Relaxed structures: Ca3NTe

In Ca3NTe, one Te atom in 7 was replaced by Se or Br. All runs used one cell of 35 atoms, in which the atoms and the lattice relaxed.

Ca3NTe (R-3m), relaxed in r2SCAN (VASP):
{"group": "R-3m", "cell": {"a": 6.869, "c": 8.418}, "sites": [["Ca", "9e", 0, 0.5, 0], ["N", "3b", 0, 0, 0.5], ["Te", "3a", 0, 0, 0]]}

Ca3NTe (started in R-3m), relaxed in PBEsol (Quantum ESPRESSO):
{"group": "Pm-3m", "cell": {"a": 4.805}, "sites": [["Ca", "3c", 0, 0.5, 0.5], ["N", "1b", 0.5, 0.5, 0.5], ["Te", "1a", 0, 0, 0]]}

Se substituting for Te in Ca3NTe (R-3m), 1 in 7, relaxed in r2SCAN (VASP):
{"group": "R-3", "cell": {"a": 18.156, "c": 8.398}, "sites": [["Ca", "9e", 0, 0.5, 0], ["Ca", "18f", 0.0234, 0.1183, 0.3317], ["Ca", "18f", 0.0237, 0.619, 0.3338], ["Ca", "18f", 0.0708, 0.8578, 0.0006], ["N", "3b", 0, 0, 0.5], ["N", "18f", 0.0476, 0.2378, 0.1665], ["Se", "3a", 0, 0, 0], ["Te", "18f", 0.0478, 0.2378, 0.6663]]}

Se substituting for Te in Ca3NTe (R-3m), 1 in 7, relaxed in PBEsol (Quantum ESPRESSO):
{"group": "R-3", "cell": {"a": 17.958, "c": 8.309}, "sites": [["Ca", "9e", 0, 0.5, 0], ["Ca", "18f", 0.0234, 0.1183, 0.3318], ["Ca", "18f", 0.0237, 0.6188, 0.334], ["Ca", "18f", 0.0708, 0.8579, 0.0005], ["N", "3b", 0, 0, 0.5], ["N", "18f", 0.0476, 0.2379, 0.1666], ["Se", "3a", 0, 0, 0], ["Te", "18f", 0.0477, 0.2381, 0.6661]]}

Br substituting for Te in Ca3NTe (R-3m), 1 in 7, relaxed in r2SCAN (VASP) (doubtful: the result may have an error that comes from the set-up or the analysis):
35
Lattice="4.8693 -4.8704 -4.898 -4.8873 -0.0027 -9.8114 9.75 4.8681 0.0137" pbc="T T T"
N 2.423 -2.411 -12.185
Ca 4.849 -2.375 -12.225
Ca 2.361 -0.002 -12.205
N 7.279 2.436 -12.197
Ca -0.031 -2.459 -12.146
Ca 7.362 0 -12.124
Ca 7.27 -2.452 -9.755
Ca 2.448 -2.383 -9.769
Te 4.859 0.021 -9.762
Ca 2.473 2.481 -9.758
Te -0.016 0.017 -9.739
Te 9.695 0.019 -9.676
Ca 7.202 2.511 -9.724
Ca 4.856 -2.335 -7.386
Ca 12.095 -0.004 -7.43
N 2.411 -2.422 -7.34
N 7.295 -2.437 -7.316
Ca 2.388 0.014 -7.321
Ca 7.333 -0.002 -7.297
N 2.404 2.428 -7.285
N 7.311 2.418 -7.269
Ca 9.727 2.441 -7.31
Ca -2.498 0.008 -7.244
Ca 4.856 2.416 -7.236
Ca 2.479 -2.49 -4.877
Te 0.001 -0.026 -4.945
Te 4.853 -0.007 -4.868
Te 9.744 -0.024 -4.865
Ca 7.301 2.385 -4.855
Ca 7.244 -2.477 -4.838
Ca 2.481 -0.01 -2.484
Ca 9.742 2.327 -2.48
Ca 4.856 2.426 -2.387
N 7.287 2.423 -2.422
Br -0.065 -0.005 -1.018

Br substituting for Te in Ca3NTe (R-3m), 1 in 7, relaxed in PBEsol (Quantum ESPRESSO) (doubtful: the result may have an error that comes from the set-up or the analysis):
35
Lattice="4.8138 -4.8158 -4.8351 -4.8254 -0.0015 -9.6803 9.6346 4.8141 0.0089" pbc="T T T"
Ca 4.794 -2.368 -12.061
Ca 2.354 -0.002 -12.057
N 7.201 2.408 -12.054
Ca -0.023 -2.415 -12.005
N 2.394 -2.393 -12.043
Ca 7.248 -0.001 -11.989
Ca 2.4 -2.364 -9.643
Ca 7.199 -2.415 -9.637
Te -0.019 0.014 -9.626
Te 4.797 0.021 -9.645
Te 9.593 0.012 -9.577
Ca 2.407 2.426 -9.643
Ca 7.166 2.452 -9.619
Ca 4.801 -2.333 -7.29
Ca 11.98 -0.002 -7.318
N 2.386 -2.396 -7.242
N 7.212 -2.408 -7.229
Ca -2.443 0.006 -7.152
Ca 2.369 0.011 -7.223
Ca 7.24 -0.001 -7.219
N 2.383 2.406 -7.207
Ca 4.801 2.386 -7.161
N 7.22 2.399 -7.196
Ca 9.616 2.413 -7.219
Ca 2.423 -2.437 -4.821
Ca 7.194 -2.426 -4.795
Te -0.003 -0.01 -4.839
Te 4.806 -0.011 -4.813
Te 9.625 -0.018 -4.81
Ca 7.214 2.367 -4.8
Ca 2.433 -0.005 -2.454
Ca 9.623 2.332 -2.443
Ca 4.802 2.402 -2.376
N 7.206 2.399 -2.395
Br -0.051 0.001 -0.766
